Relaxed structures: Sc2As

Films of Sc2As with (10-10) faces were cut to different thicknesses. Each has the bulk's composition, and bare surfaces. The in-plane lattice was held at the bulk's, and all atoms relaxed.

Sc2As (P-62m), relaxed in LDA (VASP):
{"group": "P-62m", "cell": {"a": 7.193, "c": 3.768}, "sites": [["As", "1a", 0, 0, 0], ["As", "2d", "1/3", "2/3", 0.5], ["Sc", "3f", 0, 0.4028, 0], ["Sc", "3g", 0, 0.739, 0.5]]}

Sc2As (P-62m), relaxed in MS-PBEl (VASP):
{"group": "P-62m", "cell": {"a": 7.373, "c": 3.886}, "sites": [["As", "1a", 0, 0, 0], ["As", "2d", "1/3", "2/3", 0.5], ["Sc", "3f", 0, 0.4014, 0], ["Sc", "3g", 0, 0.7406, 0.5]]}

The (10-10) surface of Sc2As (P-62m), 6.3 Å film, relaxed in r2SCAN (VASP):
9
Lattice="7.3284 0 0 0 3.8688 0 0 0 18.0644" pbc="T T F"
Sc 1.858 0 6.661
Sc 4.62 1.934 7.13
As 7.303 1.934 7.095
As 3.986 0 9.032
Sc 6.779 0 9.032
Sc 1.98 1.934 9.032
Sc 4.62 1.934 10.934
As 7.303 1.934 10.969
Sc 1.858 0 11.403

The (10-10) surface of Sc2As (P-62m), 6.3 Å film, relaxed in PBEsol (GPAW):
9
Lattice="7.2581 0 0 0 3.8073 0 0 0 18.0644" pbc="T T F"
Sc 1.859 0 6.675
As 7.25 1.904 7.109
Sc 4.591 1.904 7.186
As 3.897 0 9.032
Sc 6.686 0 9.032
Sc 1.937 1.904 9.032
Sc 4.591 1.904 10.879
As 7.25 1.904 10.955
Sc 1.859 0 11.39

The (10-10) surface of Sc2As (P-62m), 6.3 Å film, relaxed in LDA (VASP):
9
Lattice="7.193 0 0 0 3.7681 0 0 0 18.0644" pbc="T T F"
Sc 1.847 0 6.699
As 7.186 1.884 7.126
Sc 4.551 1.884 7.203
As 3.855 0 9.032
Sc 6.621 0 9.032
Sc 1.917 1.884 9.032
Sc 4.551 1.884 10.861
As 7.186 1.884 10.938
Sc 1.847 0 11.365

The (10-10) surface of Sc2As (P-62m), 6.3 Å film, relaxed in MS-PBEl (VASP):
9
Lattice="7.3735 0 0 0 3.8865 0 0 0 18.0644" pbc="T T F"
Sc 1.878 0 6.643
Sc 4.652 1.943 7.128
As 7.351 1.943 7.078
As 3.994 0 9.032
Sc 6.813 0 9.032
Sc 1.985 1.943 9.032
Sc 4.652 1.943 10.936
As 7.351 1.943 10.987
Sc 1.878 0 11.421
